Monoclinic Li3Ga2AlS5O from first principles

Li3Ga2AlS5O was derived from Li3Ga2AlO6 (C2/m; itself made from LiGaO2 by substitution) by replacing 83.3% of the O by S in an ordered pattern.

Structure relaxed by PBEsol in the program Quantum ESPRESSO. Also run on that structure: the hybrid PBE0@PBE (GPAW). Relaxed separately: the machine-learned potential SevenNet-0.

Computing times, on virtual CPUs of a shared server
Method | k-points | One run
PBEsol (Quantum ESPRESSO) | 6×6×6 | 4.9 min on 8 CPUs
PBE0@PBE (GPAW) | 4×4×3 | not given
SevenNet-0 | n/a | under 1 s on 1 CPU
One run is the wall time to compute the 12-atom cell from scratch, at fixed geometry with those k-points, plus any analysis of its bands, orbitals and charges, which differs between methods.

The formation energy's elemental references include the S8 molecule.

data_Li3Ga2AlS5O
_symmetry_space_group_name_H-M 'Cm'
_symmetry_Int_Tables_number 8
_cell_length_a 5.896
_cell_length_b 10.266
_cell_length_c 6.285
_cell_angle_alpha 90
_cell_angle_beta 108.86
_cell_angle_gamma 90
loop_
_atom_site_label
_atom_site_fract_x
_atom_site_fract_y
_atom_site_fract_z
Li1 0.0024 0.1659 0.0007
Li2 0.5082 0 0.9804
S1 0.2395 0.1678 0.7309
S2 0.2508 0.3348 0.2631
S3 0.7568 0 0.721
O1 0.2611 0 0.3388
Al1 0.0289 0 0.4869
Ga1 0.4799 0.1536 0.4916

Li has 5 S at 2.51 to 2.55 Å; Al has 1 O at 1.89 and 5 S at 2.37 to 2.50 Å; Ga has 1 O at 2.07 and 5 S at 2.38 to 2.55 Å.

Property | Method and value
Band gap (eV) | PBEsol gives 1.58, PBE0@PBE gives 3.27
Formation energy (eV/atom) | PBEsol gives −1.185, SevenNet-0 gives −1.150
Volume per atom (Å³) | PBEsol gives 15.00, SevenNet-0 gives 15.87
Bulk modulus (GPa) | SevenNet-0 gives 55

In PBEsol the gap is indirect; the valence edge is mainly S p; the conduction edge is mainly Ga s and S p.

At 0 K, SevenNet-0 finds no imaginary vibration at the zone centre. Its PBEsol energy of mixing from Li3Ga2AlO6 and Li3Ga2AlS6 in the C2/m structure is +74 meV/atom.